Relaxed structures: TiPSe

In TiPSe, every Se atom was replaced by S or Te. Each began in the structure of TiPSe, and the atoms and the lattice relaxed within its symmetry.

TiPSe (Immm), relaxed in MS0 (VASP):
{"group": "Immm", "cell": {"a": 3.391, "b": 4.837, "c": 12.12}, "sites": [["P", "4g", 0, 0.2314, 0], ["Se", "4j", 0, 0.5, 0.2874], ["Ti", "4i", 0, 0, 0.3769]]}

TiPSe (Immm), relaxed in r2SCAN+rVV10 (our DFT code):
{"group": "Immm", "cell": {"a": 3.387, "b": 4.843, "c": 12.069}, "sites": [["P", "4g", 0, 0.2363, 0], ["Se", "4j", 0, 0.5, 0.2887], ["Ti", "4i", 0, 0, 0.3764]]}

TiPSe (Immm), relaxed in HISS+SOC (our DFT code):
{"group": "Immm", "cell": {"a": 3.358, "b": 4.808, "c": 11.963}, "sites": [["P", "4g", 0, 0.2338, 0], ["Se", "4j", 0, 0.5, 0.288], ["Ti", "4i", 0, 0, 0.3766]]}

TiPS (Immm), relaxed in r2SCAN (our DFT code):
{"group": "Immm", "cell": {"a": 3.347, "b": 4.731, "c": 11.708}, "sites": [["P", "4g", 0, 0.2358, 0], ["S", "4j", 0, 0.5, 0.2876], ["Ti", "4i", 0, 0, 0.3682]]}

TiPS (Immm), relaxed in PBEsol (our DFT code):
{"group": "Immm", "cell": {"a": 3.286, "b": 4.701, "c": 11.535}, "sites": [["P", "4g", 0, 0.2363, 0], ["S", "4j", 0, 0.5, 0.2902], ["Ti", "4i", 0, 0, 0.3684]]}

TiPS (Immm), relaxed in MS0 (VASP):
{"group": "Immm", "cell": {"a": 3.35, "b": 4.733, "c": 11.723}, "sites": [["P", "4g", 0, 0.2317, 0], ["S", "4j", 0, 0.5, 0.287], ["Ti", "4i", 0, 0, 0.3683]]}

TiPS (Immm), relaxed in r2SCAN+rVV10 (our DFT code):
{"group": "Immm", "cell": {"a": 3.334, "b": 4.724, "c": 11.67}, "sites": [["P", "4g", 0, 0.2356, 0], ["S", "4j", 0, 0.5, 0.2881], ["Ti", "4i", 0, 0, 0.3682]]}

TiPS (Immm), relaxed in HSE06 (our DFT code):
{"group": "Immm", "cell": {"a": 3.313, "b": 4.71, "c": 11.607}, "sites": [["P", "4g", 0, 0.2344, 0], ["S", "4j", 0, 0.5, 0.288], ["Ti", "4i", 0, 0, 0.3682]]}

TiPS (Immm), relaxed in HISS+SOC (our DFT code):
{"group": "Immm", "cell": {"a": 3.329, "b": 4.691, "c": 11.542}, "sites": [["P", "4g", 0, 0.2338, 0], ["S", "4j", 0, 0.5, 0.2868], ["Ti", "4i", 0, 0, 0.368]]}

TiPTe (Immm), relaxed in PBEsol (our DFT code):
{"group": "Immm", "cell": {"a": 3.447, "b": 5.03, "c": 12.584}, "sites": [["P", "4g", 0, 0.242, 0], ["Te", "4j", 0, 0.5, 0.2913], ["Ti", "4i", 0, 0, 0.387]]}

TiPTe (Immm), relaxed in MS0 (VASP):
{"group": "Immm", "cell": {"a": 3.477, "b": 5.023, "c": 12.737}, "sites": [["P", "4g", 0, 0.2322, 0], ["Te", "4j", 0, 0.5, 0.2883], ["Ti", "4i", 0, 0, 0.3879]]}

TiPTe (Immm), relaxed in r2SCAN+rVV10 (our DFT code):
{"group": "Immm", "cell": {"a": 3.491, "b": 5.057, "c": 12.715}, "sites": [["P", "4g", 0, 0.2421, 0], ["Te", "4j", 0, 0.5, 0.29], ["Ti", "4i", 0, 0, 0.3872]]}

TiPTe (Immm), relaxed in HSE06 (our DFT code):
{"group": "Immm", "cell": {"a": 3.462, "b": 5.028, "c": 12.658}, "sites": [["P", "4g", 0, 0.2383, 0], ["Te", "4j", 0, 0.5, 0.29], ["Ti", "4i", 0, 0, 0.3872]]}

TiPTe (Immm), relaxed in HISS+SOC (our DFT code):
{"group": "Immm", "cell": {"a": 3.458, "b": 5.005, "c": 12.607}, "sites": [["P", "4g", 0, 0.2367, 0], ["Te", "4j", 0, 0.5, 0.2894], ["Ti", "4i", 0, 0, 0.3874]]}

TiPTe (Immm), held on the lattice of TiPSe, relaxed in r2SCAN (our DFT code):
{"group": "Immm", "cell": {"a": 3.401, "b": 4.851, "c": 12.11}, "sites": [["P", "4g", 0, 0.2354, 0], ["Te", "4j", 0, 0.5, 0.2916], ["Ti", "4i", 0, 0, 0.3872]]}

TiPTe (Immm), held on the lattice of TiPSe, relaxed in PBEsol (our DFT code):
{"group": "Immm", "cell": {"a": 3.34, "b": 4.817, "c": 11.963}, "sites": [["P", "4g", 0, 0.2354, 0], ["Te", "4j", 0, 0.5, 0.2933], ["Ti", "4i", 0, 0, 0.3868]]}

TiPTe (Immm), held on the lattice of TiPSe, relaxed in MS0 (VASP):
{"group": "Immm", "cell": {"a": 3.391, "b": 4.837, "c": 12.119}, "sites": [["P", "4g", 0, 0.2302, 0], ["Te", "4j", 0, 0.5, 0.2908], ["Ti", "4i", 0, 0, 0.3875]]}

TiPTe (Immm), held on the lattice of TiPSe, relaxed in r2SCAN+rVV10 (our DFT code):
{"group": "Immm", "cell": {"a": 3.386, "b": 4.843, "c": 12.07}, "sites": [["P", "4g", 0, 0.2351, 0], ["Te", "4j", 0, 0.5, 0.2919], ["Ti", "4i", 0, 0, 0.3871]]}

TiPTe (Immm), held on the lattice of TiPSe, relaxed in HSE06 (our DFT code):
{"group": "Immm", "cell": {"a": 3.36, "b": 4.826, "c": 12.018}, "sites": [["P", "4g", 0, 0.2339, 0], ["Te", "4j", 0, 0.5, 0.2921], ["Ti", "4i", 0, 0, 0.387]]}

TiPTe (Immm), held on the lattice of TiPSe, relaxed in HISS+SOC (our DFT code):
{"group": "Immm", "cell": {"a": 3.358, "b": 4.808, "c": 11.963}, "sites": [["P", "4g", 0, 0.2332, 0], ["Te", "4j", 0, 0.5, 0.2916], ["Ti", "4i", 0, 0, 0.3871]]}
